Li6VBr4Cl4 (I4/mmm)

Li6VBr4Cl4 was derived from Li6VCl8 (Fm-3m) by replacing 50% of the Cl by Br in an ordered pattern.

How was it computed?
We optimised the atoms and lattice with plane-wave r2SCAN in VASP, keeping the symmetry. For comparison we relaxed it with LDA (VASP) and the machine-learned potential PET-OMat-S.

Computing times, on virtual CPUs of a shared server
Method | k-points | One run
r2SCAN (VASP) | 5×5×5 | not given
r2SCAN (GPAW) | 5×5×5 | 23 min on 8 CPUs
LDA (VASP) | 5×5×5 | not given
rSCAN (VASP) | 5×5×5 | not given
PET-OMat-S | n/a | under 1 s on 1 CPU
One run is the wall time to compute the 15-atom cell from scratch, at fixed geometry with those k-points, plus any analysis of its bands, orbitals and charges, which differs between methods.

The formation energy's elemental references include the Br2 molecule. The spins were started parallel, and another order may lie lower.

Where are the atoms?
The crystal is tetragonal (I4/mmm). Its primitive cell in POSCAR format:
Li6VBr4Cl4
1.0
0 5.3633 5.3633
5.1691 0 5.3633
5.1691 5.3633 0
Li Cl Br V
6 4 4 1
Direct
0.5 0.5 0
0 0.5 0
0.5 0 0
0 0.5 0.5
0.5 0 0.5
0 0 0.5
0.767 0.233 0.767
0.233 0.767 0.233
0.767 0.767 0.233
0.233 0.233 0.767
0.25 0.25 0.25
0.75 0.75 0.75
0.2557 0.7443 0.7443
0.7443 0.2557 0.2557
0 0 0

V has 2 Br at 2.64 and 4 Cl at 2.50 Å.

What does the calculation predict?
Band gap (eV): r2SCAN gives 2.44, LDA gives 1.05
Formation energy (eV/atom): r2SCAN gives −1.873, LDA gives −1.745, PET-OMat-S gives −1.672
Spin moment per atom (μB): r2SCAN gives 0.20, LDA gives 0.20
Volume per atom (Å³): r2SCAN gives 19.83, LDA gives 18.23, PET-OMat-S gives 20.46
Bulk modulus (GPa): PET-OMat-S gives 24
Harmonic-mean electron mass (m_e): r2SCAN gives 1.419, LDA gives 1.141

In r2SCAN the valence edge is mainly V d; the conduction edge is mainly V d.

What is known of its stability?
At 0 K, PET-OMat-S finds it unstable, with imaginary vibration at the zone centre (down to 75i cm⁻¹).